Relaxed structures: BaAl2ZrO6

In BaAl2ZrO6, every Ba atom was replaced by Mg or Pb. Each began in the structure of BaAl2ZrO6, and the atoms and the lattice relaxed within its symmetry.

BaAl2ZrO6 (R32), unstable to distortion according to a learned potential, relaxed in LDA (VASP):
{"group": "R32", "cell": {"a": 5.295, "c": 12.941}, "sites": [["Al", "6c", 0, 0, 0.2465], ["Ba", "3b", 0, 0, 0.5], ["O", "9d", 0, 0.3896, 0], ["O", "9e", 0, 0.5338, 0.5], ["Zr", "3a", 0, 0, 0]]}

PbAl2ZrO6 (R32), unstable to distortion according to a learned potential, relaxed in LDA (VASP):
{"group": "R32", "cell": {"a": 5.251, "c": 12.716}, "sites": [["Al", "6c", 0, 0, 0.2478], ["O", "9d", 0, 0.3925, 0], ["O", "9e", 0, 0.5466, 0.5], ["Pb", "3b", 0, 0, 0.5], ["Zr", "3a", 0, 0, 0]]}

PbAl2ZrO6 (R32), held on the lattice of BaAl2ZrO6, relaxed in LDA (VASP):
{"group": "R32", "cell": {"a": 5.295, "c": 12.941}, "sites": [["Al", "6c", 0, 0, 0.2469], ["O", "9d", 0, 0.3894, 0], ["O", "9e", 0, 0.5471, 0.5], ["Pb", "3b", 0, 0, 0.5], ["Zr", "3a", 0, 0, 0]]}
